Magnetic moments of MnCoGeSi11 (P21)

The starting structure is that of CoSi3P3 (P21), with the Co on one of its sites replaced by Mn, P replaced by Si, and the Si on one of its sites replaced by Ge.

VASP relaxed the atoms and the lattice in PBE, with PBE PAW potentials (Si, Mn_pv, Co, Ge_d), a 520 eV cutoff, Gaussian smearing of 0.1 eV and 4×5×2 k-points along the computed cell's own vectors. The spins are collinear and spin–orbit coupling is left out, so no moment has an orbital part. An atom's moment is the part within a sphere round it, so the atoms' moments needn't add up to the cell's.

Computing times, on virtual CPUs of a shared Intel Xeon server
Method | k-points | Work | Runs | Total CPU time
PBE (VASP) | 4×5×2 | 1 cell of 28 atoms, relaxed | 23 | 16 h
A total includes any relaxation, mostly from another method's geometry, and further runs for band edges, spin states, other properties or references, whose cells and meshes can differ.

The atoms moved far, or the cell changed much in shape, as it relaxed. So its bonds may not be those of the starting structure. The PBE formation energy is against the pure elements, each relaxed by the same method, and has no fitted corrections. In a test on known compounds, such values lay typically 0.05 eV per atom from measured enthalpies, and over 0.18 in one case of ten.

The crystal is monoclinic (P21). Its 28-atom cell in fractional coordinates:
a, b, c = 6.434, 4.914, 13.406 Å; α, β, γ = 90°, 89.77°, 90°
Si 0.8391 0.3923 0.2883
Si 0.1609 0.8923 0.7117
Si 0.4224 0.6148 0.209
Si 0.5776 0.1148 0.791
Si 0.0928 0.9196 0.0015
Si 0.9072 0.4196 0.9985
Si 0.4153 0.39 0.6557
Si 0.5847 0.89 0.3443
Si 0.9249 0.4047 0.5421
Si 0.0751 0.9047 0.4579
Si 0.9249 0.1184 0.848
Si 0.0751 0.6184 0.152
Si 0.429 0.0745 0.9556
Si 0.571 0.5745 0.0444
Si 0.8559 0.9323 0.6013
Si 0.1441 0.4323 0.3987
Si 0.3215 0.1174 0.2252
Si 0.6785 0.6174 0.7748
Si 0.9408 0.8971 0.2918
Si 0.0592 0.3971 0.7082
Si 0.5915 0.599 0.5029
Si 0.4085 0.099 0.4971
Mn 0.5085 0.8716 0.645
Mn 0.4915 0.3716 0.355
Co 0.0129 0.6531 0.8538
Co 0.9871 0.1531 0.1462
Ge 0.3684 0.5622 0.8903
Ge 0.6316 0.0622 0.1097

Spin moments in μB, in the same order of atoms:
PBE: 0.00 0.00 0.00 0.00 0.00 0.00 0.00 0.00 0.00 0.00 0.00 0.00 0.00 0.00 0.00 0.00 0.00 0.00 0.00 0.00 0.00 0.00 0.00 0.00 0.00 0.00 0.00 0.00

Net spin moment of the 28-atom cell: PBE gives 0.00 μB
Formation energy: PBE gives 0.117 eV/atom
Volume: PBE gives 15.14 Å³ per atom

In PBE the state given has no atom with a moment of 0.1 μB or more, and no gap or one of under 0.1 eV. Its spins started with sizes of 4 μB on Mn and 2.5 μB on Co. The crystal was first relaxed from a start with parallel spins, and two other patterns of signs were then tried at that geometry. Both ended with much the same moments as the first. An order that wasn't tried may lie lower. The relaxation kept the symmetry of the atoms and their starting spins. Any distortions of under 0.02 Å were then averaged out.

As the formation energy is positive, the crystal is unstable against its elements in this method.